Relaxed structures: Ti2VPt

In Ti2VPt, every V atom was replaced by Cr, Zr, Nb or Hf. Each began in the structure of Ti2VPt, and the atoms and the lattice relaxed within its symmetry.

Ti2CrPt (Ama2), spin-polarized, not the ground state, relaxed in PBEsol:
{"group": "Ama2", "cell": {"a": 4.901, "b": 6.857, "c": 6.841}, "sites": [["Cr", "4b", 0.25, 0.3748, 0.3703], ["Pt", "4b", 0.25, 0.252, 0.7517], ["Ti", "4a", 0, 0, 0.506], ["Ti", "4b", 0.25, 0.1248, 0.1219]]}

Ti2CrPt (Ama2), spin-polarized, not the ground state, relaxed in r2SCAN+rVV10 (doubtful):
{"group": "Ama2", "cell": {"a": 4.998, "b": 6.922, "c": 6.932}, "sites": [["Cr", "4b", 0.25, 0.3756, 0.3676], ["Pt", "4b", 0.25, 0.2554, 0.7524], ["Ti", "4a", 0, 0, 0.5087], ["Ti", "4b", 0.25, 0.1259, 0.1213]]}

ZrTi2Pt (Ama2), relaxed in PBEsol:
{"group": "Ama2", "cell": {"a": 5.114, "b": 7.271, "c": 7.251}, "sites": [["Pt", "4b", 0.25, 0.2519, 0.7506], ["Ti", "4a", 0, 0, 0.4948], ["Ti", "4b", 0.25, 0.123, 0.1288], ["Zr", "4b", 0.25, 0.3711, 0.3759]]}

ZrTi2Pt (Ama2), relaxed in r2SCAN+rVV10:
{"group": "Ama2", "cell": {"a": 5.155, "b": 7.312, "c": 7.282}, "sites": [["Pt", "4b", 0.25, 0.2513, 0.7507], ["Ti", "4a", 0, 0, 0.4939], ["Ti", "4b", 0.25, 0.1228, 0.1292], ["Zr", "4b", 0.25, 0.3707, 0.3762]]}

ZrTi2Pt (Ama2), relaxed in HSE06:
{"group": "Ama2", "cell": {"a": 5.165, "b": 7.324, "c": 7.275}, "sites": [["Pt", "4b", 0.25, 0.2508, 0.751], ["Ti", "4a", 0, 0, 0.4928], ["Ti", "4b", 0.25, 0.123, 0.1294], ["Zr", "4b", 0.25, 0.3703, 0.3768]]}

Ti2NbPt (Ama2), relaxed in PBEsol:
{"group": "Ama2", "cell": {"a": 5.041, "b": 7.111, "c": 7.103}, "sites": [["Nb", "4b", 0.25, 0.373, 0.3762], ["Pt", "4b", 0.25, 0.2503, 0.7499], ["Ti", "4a", 0, 0, 0.497], ["Ti", "4b", 0.25, 0.123, 0.1269]]}

Ti2NbPt (Ama2), relaxed in r2SCAN+rVV10:
{"group": "Ama2", "cell": {"a": 5.075, "b": 7.142, "c": 7.131}, "sites": [["Nb", "4b", 0.25, 0.3728, 0.3765], ["Pt", "4b", 0.25, 0.25, 0.7499], ["Ti", "4a", 0, 0, 0.4966], ["Ti", "4b", 0.25, 0.1231, 0.1269]]}

Ti2NbPt (Ama2), relaxed in HSE06:
{"group": "Ama2", "cell": {"a": 5.083, "b": 7.14, "c": 7.125}, "sites": [["Nb", "4b", 0.25, 0.372, 0.3768], ["Pt", "4b", 0.25, 0.2484, 0.7497], ["Ti", "4a", 0, 0, 0.496], ["Ti", "4b", 0.25, 0.1226, 0.1275]]}

HfTi2Pt (Ama2), relaxed in PBEsol:
{"group": "Ama2", "cell": {"a": 5.064, "b": 7.27, "c": 7.249}, "sites": [["Hf", "4b", 0.25, 0.3714, 0.3761], ["Pt", "4b", 0.25, 0.2503, 0.7502], ["Ti", "4a", 0, 0, 0.4959], ["Ti", "4b", 0.25, 0.1223, 0.1278]]}

HfTi2Pt (Ama2), relaxed in r2SCAN+rVV10:
{"group": "Ama2", "cell": {"a": 5.092, "b": 7.304, "c": 7.278}, "sites": [["Hf", "4b", 0.25, 0.3712, 0.3763], ["Pt", "4b", 0.25, 0.2499, 0.7501], ["Ti", "4a", 0, 0, 0.4956], ["Ti", "4b", 0.25, 0.1221, 0.1279]]}

HfTi2Pt (Ama2), relaxed in HSE06:
{"group": "Ama2", "cell": {"a": 5.099, "b": 7.334, "c": 7.301}, "sites": [["Hf", "4b", 0.25, 0.3707, 0.3766], ["Pt", "4b", 0.25, 0.2497, 0.7499], ["Ti", "4a", 0, 0, 0.4948], ["Ti", "4b", 0.25, 0.1212, 0.1287]]}

ZrTi2Pt (Ama2), held on the lattice of Ti2VPt, relaxed in r2SCAN:
{"group": "Ama2", "cell": {"a": 4.964, "b": 6.963, "c": 6.963}, "sites": [["Pt", "4b", 0.25, 0.2524, 0.7506], ["Ti", "4a", 0, 0, 0.4956], ["Ti", "4b", 0.25, 0.1246, 0.1286], ["Zr", "4b", 0.25, 0.3716, 0.3752]]}

ZrTi2Pt (Ama2), held on the lattice of Ti2VPt, relaxed in PBEsol:
{"group": "Ama2", "cell": {"a": 4.921, "b": 6.918, "c": 6.916}, "sites": [["Pt", "4b", 0.25, 0.2531, 0.7505], ["Ti", "4a", 0, 0, 0.4964], ["Ti", "4b", 0.25, 0.1247, 0.1281], ["Zr", "4b", 0.25, 0.3719, 0.3749]]}

ZrTi2Pt (Ama2), held on the lattice of Ti2VPt, relaxed in r2SCAN+rVV10:
{"group": "Ama2", "cell": {"a": 4.949, "b": 6.945, "c": 6.944}, "sites": [["Pt", "4b", 0.25, 0.2525, 0.7506], ["Ti", "4a", 0, 0, 0.4957], ["Ti", "4b", 0.25, 0.1247, 0.1286], ["Zr", "4b", 0.25, 0.3717, 0.3751]]}

ZrTi2Pt (Ama2), held on the lattice of Ti2VPt, relaxed in HSE06:
{"group": "Ama2", "cell": {"a": 4.968, "b": 6.924, "c": 6.942}, "sites": [["Pt", "4b", 0.25, 0.2519, 0.7508], ["Ti", "4a", 0, 0, 0.4951], ["Ti", "4b", 0.25, 0.1248, 0.129], ["Zr", "4b", 0.25, 0.3714, 0.3751]]}
